Monoclinic Li3BiSe3S from first principles

This crystal was derived from Li3SbS4 (I-42m) by replacing 75% of the S by Se in an ordered pattern, then replacing Sb by Bi.

Our DFT code relaxed the cell in HSE06, with our DFT code's soft PAW datasets, plane waves to 420 eV, Gaussian smearing of 0.02 eV, and energies, forces and stresses corrected to twice the k-points along each axis by r2SCAN's change. That geometry also served for G0W0@HSE06 (VASP). A copy was also relaxed with r2SCAN (our DFT code).

Computing times, on virtual CPUs of a shared AMD EPYC server
Method | k-points | One run
HSE06 (our DFT code) | 3×3×3 | 97 s on 1 CPU
r2SCAN (our DFT code) | 5×5×6 | 2 min on 1 CPU
rSCAN (GPAW) | 5×5×6 | not given
RS-DDH (VASP) | 3×3×3 | not given
G0W0@HSE06 (VASP) | 3×3×4 | not given
evGW@r2SCAN (VASP) | 3×3×4 | not given
One run is the wall time to compute the 8-atom cell from scratch, at fixed geometry with those k-points, plus any analysis of its bands, orbitals and charges, which differs between methods. One run of RS-DDH (VASP) leaves out the run for its permittivity. Semilocal runs correct the energies, forces and stresses of HSE06 (our DFT code) for a coarse k-mesh, and a single run's time leaves them out.

The G0W0@HSE06 gap is rough, as its basis and k-mesh aren't fully converged. Spin-orbit coupling is left out of the properties listed below, though the crystal holds Bi. The formation energy's elemental references include the S8 molecule. The HSE06 k-mesh is coarse, which can put its gap about 0.05 eV off.

data_Li3BiSe3S
_symmetry_space_group_name_H-M 'Cm'
_symmetry_Int_Tables_number 8
_cell_length_a 8.352
_cell_length_b 8.383
_cell_length_c 7.06
_cell_angle_alpha 90
_cell_angle_beta 125.93
_cell_angle_gamma 90
loop_
_atom_site_label
_atom_site_fract_x
_atom_site_fract_y
_atom_site_fract_z
Li1 0.0161 0 0.0171
Li2 0.4948 0.2358 0.4894
Se1 0.3703 0.2526 0.7398
S1 0.3803 0 0.2514
Se2 0.8783 0 0.2736
Bi1 0.4952 0 0.9995

At 0 K, HSE06 finds no imaginary vibration at the zone centre.

Property | HSE06 | G0W0@HSE06 | r2SCAN
Band gap (eV) | 1.52 | 2.23 | 0.89
Formation energy (eV/atom) | −0.785 | n/a | −0.825
Volume per atom (Å³) | 25.02 | n/a | 25.03
Harmonic-mean hole mass (m_e) | n/a | n/a | 0.65

In HSE06 the gap is indirect. evGW@r2SCAN tends to overestimate gaps. The self-consistent evGW@r2SCAN in the program VASP gives a band gap of 2.31 eV. LDA in the program VASP disagrees on the volume per atom, giving 23.21 Å³.